Monoclinic Ba3SrAg4S6 from first principles

Ba3SrAg4S6 was modelled from Ba2Ag2Se3 (C2/m) by replacing 25% of the Ba by Sr in an ordered pattern, then replacing Se by S.

How was it computed?
HSE06: hybrid DFT (our DFT code), gave the structure
r2SCAN: meta-GGA DFT (our DFT code), relaxed for itself
PET-OMAD-S: machine-learned potential, relaxed for itself

Computing times, on virtual CPUs of a shared AMD EPYC server
Method | k-points | One run
HSE06 (our DFT code) | 3×3×3 | 1.7 min on 2 CPUs
r2SCAN (our DFT code) | 6×6×6 | 3.5 min on 2 CPUs
OFR2 (VASP) | 6×6×6 | not given
PET-OMAD-S | n/a | under 1 s on 1 CPU
One run is the wall time to compute the 14-atom cell from scratch, at fixed geometry with those k-points, plus any analysis of its bands, orbitals and charges, which differs between methods. Semilocal runs correct the energies, forces and stresses of HSE06 (our DFT code) for a coarse k-mesh, and a single run's time leaves them out.

The formation energy's elemental references include the S8 molecule. The HSE06 k-mesh is coarse, which can put its gap about 0.1 eV off.

Where are the atoms?
The crystal is monoclinic (Cm). Its primitive cell in extended XYZ format, in Å:
14
Lattice="-4.2394 0 0 2.1197 -4.183 6.6774 2.1197 8.341 6.6111" pbc="T T T"
S 0 2.915 12.185
S 0 1.298 1.261
S -2.12 -0.51 4.502
S 2.12 4.683 8.745
S 0 0.754 8.219
S 0 3.32 4.996
Ag -2.12 4.553 6.014
Ag 2.12 -0.393 7.251
Ag 0 3.353 7.723
Ag 0 0.776 5.461
Sr -2.12 2.277 3.121
Ba 2.12 1.889 10.162
Ba 0 6.945 7.998
Ba 0 -2.756 5.381

What does the calculation predict?
Band gap (eV): HSE06 gives 2.38, r2SCAN gives 1.80
Formation energy (eV/atom): HSE06 gives −1.373, r2SCAN gives −1.446, PET-OMAD-S gives −1.242
Volume per atom (Å³): HSE06 gives 25.24, r2SCAN gives 25.21, PET-OMAD-S gives 24.10
Bulk modulus (GPa): PET-OMAD-S gives 52

In HSE06 the gap is direct. The hybrid DSH+SOC in our DFT code has no result, as it needs a permittivity, and no sound one was reached.

What is known of its stability?
At 0 K, HSE06 finds no imaginary vibration at the zone centre.